Relaxed structures: GaAl6P4As3

In GaAl6P4As3, every P atom was replaced by N or Sb. Each began in the structure of GaAl6P4As3, and the atoms and the lattice relaxed within its symmetry.

GaAl6N4As3 (R3m), relaxed in PBEsol (VASP):
{"group": "R3m", "cell": {"a": 3.406, "c": 62.523}, "sites": [["Al", "3a", 0, 0, 0.1548], ["Al", "3a", 0, 0, 0.2724], ["Al", "3a", 0, 0, 0.4288], ["Al", "3a", 0, 0, 0.7243], ["Al", "3a", 0, 0, 0.8601], ["Al", "3a", 0, 0, 0.9987], ["As", "3a", 0, 0, 0.0371], ["As", "3a", 0, 0, 0.3117], ["As", "3a", 0, 0, 0.468], ["Ga", "3a", 0, 0, 0.5662], ["N", "3a", 0, 0, 0.185], ["N", "3a", 0, 0, 0.5979], ["N", "3a", 0, 0, 0.7546], ["N", "3a", 0, 0, 0.8903]]}

GaAl6Sb4As3 (R3m), relaxed in PBEsol (VASP):
{"group": "R3m", "cell": {"a": 4.21, "c": 72.247}, "sites": [["Al", "3a", 0, 0, 0.1433], ["Al", "3a", 0, 0, 0.2883], ["Al", "3a", 0, 0, 0.5713], ["Al", "3a", 0, 0, 0.7103], ["Al", "3a", 0, 0, 0.8604], ["Al", "3a", 0, 0, 0.9993], ["As", "3a", 0, 0, 0.5371], ["As", "3a", 0, 0, 0.6761], ["As", "3a", 0, 0, 0.9651], ["Ga", "3a", 0, 0, 0.4268], ["Sb", "3a", 0, 0, 0.1065], ["Sb", "3a", 0, 0, 0.2515], ["Sb", "3a", 0, 0, 0.3904], ["Sb", "3a", 0, 0, 0.8235]]}
